Relaxed structures: Hf2ZrSe3Te3

One point defect at a time was put into Hf2ZrSe3Te3: Zr vacancy; Te vacancy (site 3 of 3); Hf vacancy (site 2 of 2). The perfect cell has 36 atoms. Its lattice was held, and the atoms relaxed.

A neutral Zr vacancy in Hf2ZrSe3Te3 (P3m1), 36-atom cell, relaxed in PBE+D3(BJ):
{"group": "P3m1", "cell": {"a": 7.6, "c": 19.119}, "sites": [["Hf", "1b", "1/3", "2/3", 0.6627], ["Hf", "1b", "1/3", "2/3", 0.9945], ["Hf", "3d", 0.334, 0.167, 0.9956], ["Hf", "3d", 0.3343, 0.1671, 0.664], ["Se", "1a", 0, 0, 0.2387], ["Se", "1a", 0, 0, 0.5878], ["Se", "1a", 0, 0, 0.9169], ["Se", "3d", 0.0215, 0.5107, 0.2484], ["Se", "3d", 0.5004, 0.0008, 0.9163], ["Se", "3d", 0.5004, 0.0008, 0.5843], ["Te", "1c", "2/3", "1/3", 0.0946], ["Te", "1c", "2/3", "1/3", 0.4192], ["Te", "1c", "2/3", "1/3", 0.762], ["Te", "3d", 0.1381, 0.2762, 0.4237], ["Te", "3d", 0.1672, 0.3345, 0.7614], ["Te", "3d", 0.1674, 0.3348, 0.0928], ["Zr", "3d", 0.3436, 0.1718, 0.3126]]}

A neutral Te vacancy (site 3 of 3) in Hf2ZrSe3Te3 (P3m1), 36-atom cell, relaxed in PBE+D3(BJ):
{"group": "P3m1", "cell": {"a": 7.6, "c": 19.119}, "sites": [["Hf", "1c", "2/3", "1/3", 0.6615], ["Hf", "1c", "2/3", "1/3", 0.9934], ["Hf", "3d", 0.1665, 0.3331, 0.994], ["Hf", "3d", 0.1671, 0.3341, 0.6601], ["Se", "1b", "1/3", "2/3", 0.2465], ["Se", "1b", "1/3", "2/3", 0.5828], ["Se", "1b", "1/3", "2/3", 0.915], ["Se", "3d", 0.3319, 0.1659, 0.5823], ["Se", "3d", 0.3323, 0.1661, 0.9146], ["Se", "3d", 0.3334, 0.1667, 0.2465], ["Te", "1a", 0, 0, 0.0919], ["Te", "1a", 0, 0, 0.4257], ["Te", "3d", 0.0018, 0.5009, 0.7585], ["Te", "3d", 0.5001, 0.0001, 0.4258], ["Te", "3d", 0.5002, 0.0005, 0.0915], ["Zr", "1c", "2/3", "1/3", 0.3263], ["Zr", "3d", 0.1666, 0.3332, 0.3263]]}

A neutral Hf vacancy (site 2 of 2) in Hf2ZrSe3Te3 (P3m1), 36-atom cell, relaxed in PBE+D3(BJ):
{"group": "P3m1", "cell": {"a": 7.6, "c": 19.119}, "sites": [["Hf", "1a", 0, 0, 0.6611], ["Hf", "3d", 0.0006, 0.5003, 0.6621], ["Hf", "3d", 0.0109, 0.5054, 0.981], ["Se", "1c", "2/3", "1/3", 0.2522], ["Se", "1c", "2/3", "1/3", 0.5834], ["Se", "1c", "2/3", "1/3", 0.9081], ["Se", "3d", 0.1573, 0.3145, 0.9168], ["Se", "3d", 0.167, 0.3341, 0.5829], ["Se", "3d", 0.1671, 0.3342, 0.2488], ["Te", "1b", "1/3", "2/3", 0.0867], ["Te", "1b", "1/3", "2/3", 0.4289], ["Te", "1b", "1/3", "2/3", 0.7612], ["Te", "3d", 0.3319, 0.1659, 0.7595], ["Te", "3d", 0.3322, 0.1661, 0.4283], ["Te", "3d", 0.388, 0.194, 0.0901], ["Zr", "1a", 0, 0, 0.3279], ["Zr", "3d", 0.0009, 0.5004, 0.3293]]}
